Ga2BAlN3P (Pm)

This crystal was built from Ga3AlN3As (Pm; itself made from GaN by substitution) by replacing 33.3% of the Ga by B in an ordered pattern, then replacing As by P.

Method
Structure relaxed by r2SCAN in our DFT code. Also run on that structure: the hybrid DD-r2SCANH+SOC (our DFT code). Relaxed separately: the hybrid HSE06 (our DFT code) and PBEsol (our DFT code).

Computing times, on virtual CPUs of a shared AMD EPYC server
Method | k-points | One run
r2SCAN (our DFT code) | 7×12×7 | 1.8 min on 1 CPU
PBEsol (our DFT code) | 7×12×7 | 56 s on 1 CPU
LAK (VASP) | 7×12×7 | not given
TASK (VASP) | 7×12×7 | not given
DD-r2SCANH+SOC (our DFT code) | 4×7×4 | 2.8 min on 4 CPUs
HSE06 (our DFT code) | 7×11×7 | 62 s on 6 CPUs
RPA@r2SCAN (VASP) | n/a | not given
One run is the wall time to compute the 8-atom cell from scratch, at fixed geometry with those k-points, plus any analysis of its bands, orbitals and charges, which differs between methods. One run of DD-r2SCANH+SOC (our DFT code) leaves out the run for its permittivity. The RPA's time for a cell covers about twenty starts of its program, on the primitive cell and several k-meshes, which count as one run.

The formation energy's elemental references include orthorhombic P. DD-r2SCANH is a dielectric-dependent global hybrid on r2SCAN, whose share of exact exchange is 1/ε∞. By the cell's electronic permittivity in r2SCAN, 1/ε∞ is 15.9%.

Structure
The crystal is monoclinic (Pm). Its primitive cell in fractional coordinates:
a, b, c = 5.195, 3.187, 5.533 Å; α, β, γ = 90°, 88.89°, 90°
N 0.8245 0.5 0.3484
N 0.8835 0 0.8207
N 0.4036 0.5 0.6408
Al 0.5219 0 0.7917
B 0.5187 0.5 0.3738
Ga 0.9458 0 0.1716
Ga 0.0158 0.5 0.6554
P 0.3861 0 0.1975

Al has 3 N at 1.89 to 1.91 and 1 P at 2.34 Å; B has 2 N at 1.58 to 1.59 and 2 P at 2.00 Å.

Properties
Property | r2SCAN | HSE06 | PBEsol | DD-r2SCANH+SOC
Band gap (eV) | 1.27 | 1.91 | 0.88 | 2.24
Formation energy (eV/atom) | −0.728 | −0.659 | −0.668 | n/a
Volume per atom (Å³) | 11.45 | 11.41 | 11.42 | n/a
Bulk modulus (GPa) | n/a | 186 | 177 | n/a
Harmonic-mean electron mass (m_e) | 0.255 | 0.266 | 0.245 | n/a
Harmonic-mean hole mass (m_e) | 0.43 | 0.43 | 0.43 | n/a

In r2SCAN the gap is direct; the valence edge is mainly P p, N p and B p; the conduction edge is mainly Ga s and N s. r2SCAN+D4 in our DFT code has no result, as its electronic state failed the program's own checks. The cohesive energies that follow leave out zero-point motion and spin-orbit coupling. Auxiliary-field quantum Monte Carlo (AFQMC, in our DFT code with VASP) gives a cohesive energy of 4.95 ± 0.09 eV/atom at the r2SCAN geometry, while PBEsol gives 5.27, r2SCAN gives 4.86, Hartree-Fock gives 2.91 and the RPA on Hartree-Fock's orbitals gives 4.53.

Stability
At 0 K, r2SCAN finds no imaginary vibration at the zone centre. The RPA's numerical error is about 5 meV per atom in a crystal with a clear gap and 15 in one without, or at times three times that, so it doesn't resolve smaller differences. In RPA@r2SCAN (VASP), at the r2SCAN geometry, this crystal's formation energy from the elements is −0.725 eV/atom.